Sr2TeSeV4O16 (C2/m)

Sr2TeSeV4O16 was built from SrTeV2O8 (C2/m) by replacing 50% of the Te by Se in an ordered pattern.

VASP relaxed the cell in r2SCAN, with PBE PAW potentials (O, V_sv, Se, Sr_sv, Te), a 520 eV cutoff, Gaussian smearing of 0.02 eV. That geometry also served for the hybrid HSE06 (VASP). A copy was also relaxed with PBEsol (GPAW).

Computing times, on virtual CPUs of a shared Intel Xeon server
Method | k-points | One run
r2SCAN (VASP) | 4×3×4 | not given
PBEsol (GPAW) | 4×3×4 | 9.1 min on 8 CPUs
r2SCAN+rVV10 (VASP) | 4×3×4 | not given
SCAN+rVV10 (VASP) | 4×3×4 | not given
SCAN0 (VASP) | 2×2×2 | not given
HSE06 (VASP) | 2×2×2 | not given
One run is the wall time to compute the 24-atom cell from scratch, at fixed geometry with those k-points, plus any analysis of its bands, orbitals and charges, which differs between methods.

A machine-learned potential finds that this structure, once disturbed, distorts and gains at least 17 meV per atom. Spin-orbit coupling is left out of the properties listed below, though the crystal holds Te. Optical values are for the mean permittivity over polarisations, from direct transitions, broadened by 0.1 eV or more, and lack excitons, local fields and phonons. They have a k-mesh of their own (6×4×6), which can leave them a few per cent off. For HSE06 they come from the transitions of r2SCAN, all moved by the difference between the direct gaps, which can jump by a few tenths of an eV where that gap changes its k-point or its bands. The onset of absorption is not the band gap. In tests on known crystals, it was typically 23% too low in PBEsol and 8% too low in r2SCAN, but 9% too high with the hybrid HSE06. A review of the runs doubts the volume per atom and band gap from SCAN+rVV10 (VASP), as the cell may not be fully relaxed.

Property | r2SCAN | HSE06 | PBEsol
Band gap (eV) | 1.65 | 2.43 | 1.55
Formation energy (eV/atom) | −2.292 | n/a | −2.131
Volume per atom (Å³) | 15.12 | n/a | 15.05
Onset of strong absorption (10 per μm), in eV | 2.34 | 3.08 | 2.22

In r2SCAN the gap is indirect; the valence edge is mainly O p; the conduction edge is mainly V d. SCAN0 typically makes a semiconductor's gap 0.7 eV too wide. The hybrid SCAN0 in the program VASP disagrees on the band gap, giving 3.27 eV.

At 0 K, the machine-learned potential PET-OMat-S finds it unstable, with imaginary vibration at the zone centre (down to 196i cm⁻¹).

Monoclinic, C2/m (No. 12), with a = 16.815 Å, b = 5.721 Å, c = 8.593 Å, β = 118.6°
O 4i (0.5210, 0, 0.292), 4i (0.0246, 0, 0.783), 4i (0.2899, 0, 0.563), 4i (0.7893, 0, 0.093), 8j (0.1079, 0.247, 0.131), 8j (0.1005, 0.260, 0.612)
V 4i (0.6125, 0, 0.253), 4i (0.1091, 0, 0.728)
Sr 4i (0.2525, 0, 0.238)
Se 2d (0, 1/2, 1/2)
Te 2a (0, 0, 0)